Relaxed structures: Y2O3

In Y2O3, one Y atom in 16 (site 2 of 2) was replaced by Sc or Ti. All runs used one cell of 40 atoms, in which the atoms and the lattice relaxed.

Y2O3 (Ia-3), relaxed in PBE (GPAW):
{"group": "Ia-3", "cell": {"a": 10.633}, "sites": [["O", "48e", 0.0983, 0.1408, 0.6299], ["Y", "8a", 0, 0, 0], ["Y", "24d", 0, 0.25, 0.2827]]}

Sc substituting for Y (site 2 of 2) in Y2O3 (Ia-3), 1 in 16, relaxed in PBE (GPAW):
{"group": "R-3", "cell": {"a": 14.954, "c": 9.192}, "sites": [["O", "18f", 0.0009, 0.7297, 0.7416], ["O", "18f", 0.0076, 0.5256, 0.7529], ["O", "18f", 0.0662, 0.9022, 0.3928], ["O", "18f", 0.0695, 0.1476, 0.8864], ["Sc", "3a", 0, 0, 0], ["Y", "9e", 0, 0.5, 0], ["Y", "18f", 0.012, 0.237, 0.0211], ["Y", "18f", 0.072, 0.8954, 0.6464]]}

Ti substituting for Y (site 2 of 2) in Y2O3 (Ia-3), 1 in 16, spin-polarized, relaxed in PBE (GPAW):
{"group": "R-3", "cell": {"a": 14.944, "c": 9.162}, "sites": [["O", "18f", 0.0011, 0.7302, 0.7425], ["O", "18f", 0.007, 0.5256, 0.7522], ["O", "18f", 0.0661, 0.902, 0.3928], ["O", "18f", 0.0691, 0.1458, 0.889], ["Ti", "3a", 0, 0, 0], ["Y", "9e", 0, 0.5, 0], ["Y", "18f", 0.0126, 0.2371, 0.0203], ["Y", "18f", 0.0715, 0.8959, 0.6475]]}
